Ce4Mn4Si3Ge (I4mm)

Ce4Mn4Si3Ge was derived from CeMnSi (P4/nmm) by replacing 25% of the Si by Ge in an ordered pattern.

PBEsol: plane-wave DFT, gave the structure
HSE06: hybrid DFT, relaxed for itself
PET-OMat-S: machine-learned potential, relaxed for itself

Computing times, on virtual CPUs of a shared AMD EPYC server
Method | k-points | One run
PBEsol | 6×6×6 | 90 s on 2 CPUs
r2SCAN | 6×6×6 | 4 min on 1 CPU
HSE06 | 6×6×6 | 7.2 min on 16 CPUs
HSEsol | 6×6×6 | 5.5 min on 16 CPUs
PET-OMat-S | n/a | under 1 s on 1 CPU
One run is the wall time to compute the 12-atom cell from scratch, at fixed geometry with those k-points, plus any analysis of its bands, orbitals and charges, which differs between methods.

The properties listed below are for a state with no moment on Mn. The formation energy's elemental references include antiferromagnetic fcc Mn. HSE06 tends to make a metal's bands too wide and its moments too large, so a GGA is often nearer to measurement. The density of states is a broadened average over interpolated bands, and can be 20% or more from the value at the Fermi level itself.

The crystal is tetragonal (I4mm). Its primitive cell in extended XYZ format, in Å:
12
Lattice="-4.1147 4.1147 0 -4.1147 -4.1147 0 4.1147 0 6.3979" pbc="T T T"
Ge 2.057 0 5.163
Si -2.057 0 5.239
Si -4.115 -2.057 1.168
Si -4.115 2.057 1.168
Mn -8.213 0 0.015
Mn -4.131 0 0.015
Mn -6.172 2.041 0.015
Mn -6.172 -2.041 0.015
Ce -6.172 0 1.934
Ce -2.057 0 1.942
Ce 0 2.057 4.46
Ce 0 -2.057 4.46

Property | Method and value
Formation energy (eV/atom) | PBEsol gives −0.492, HSE06 gives 0.023, PET-OMat-S gives −0.512
Volume per atom (Å³) | PBEsol gives 18.05, HSE06 gives 18.39, PET-OMat-S gives 18.81
Bulk modulus (GPa) | PBEsol gives 93, PET-OMat-S gives 77
Density of states within 0.4 eV of E_F (states/eV per atom) | PBEsol gives 2.01, HSE06 gives 0.72
Shear modulus (GPa) | PBEsol gives 21, PET-OMat-S gives 22

It has no band gap in PBEsol, and the states at the Fermi level are mainly Ce f, Mn d and Ce d. It has none in HSE06 or HSEsol either.

At 0 K, PBEsol finds no imaginary vibration at the zone centre.